TaNb5O9Se3 (P31m)

TaNb5O9Se3 was built from Ta2S3Se (P3m1; itself made from TaS2 by substitution) by replacing S by O, then replacing 83.3% of the Ta by Nb in an ordered pattern.

Method
The geometry is from PBE+D3(BJ) (420 eV cutoff) under symmetry constraints.

Computing times, on virtual CPUs of a shared Intel Xeon (Granite Rapids) server
Method | k-points | One run
PBE+D3(BJ) | 7×7×3 | 2.3 min on 1 CPU
One run is the wall time to compute the 18-atom cell from scratch, at fixed geometry with those k-points, plus any analysis of its bands, orbitals and charges, which differs between methods.

The density of states is a broadened average over interpolated bands, and can be 20% or more from the value at the Fermi level itself.

Properties
Property | PBE+D3(BJ)
Formation energy (eV/atom) | −1.799
Volume per atom (Å³) | 14.16
Density of states within 0.4 eV of E_F (states/eV per atom) | 0.64

It has no band gap in PBE+D3(BJ).

Structure
The crystal is trigonal (P31m). Its primitive cell in extended XYZ format, in Å:
18
Lattice="0 5.2941 0 -4.5848 -2.647 0 0 0 10.4987" pbc="T T T"
O -3.057 -1.759 1.59
O -1.523 0.879 1.59
O -0.005 3.526 1.59
O -4.574 2.641 6.395
O -3.057 0.013 6.395
O -1.539 2.641 6.395
O -3.057 3.524 3.927
O -1.533 0.885 3.927
O -4.58 0.885 3.927
Se -4.561 2.633 9.351
Se -3.057 0.028 9.351
Se -1.552 2.633 9.351
Nb 0 1.765 2.773
Nb -3.057 1.765 2.762
Nb -1.528 -0.882 2.773
Nb 0 1.765 7.551
Nb -1.528 -0.882 7.551
Ta -3.057 1.765 7.29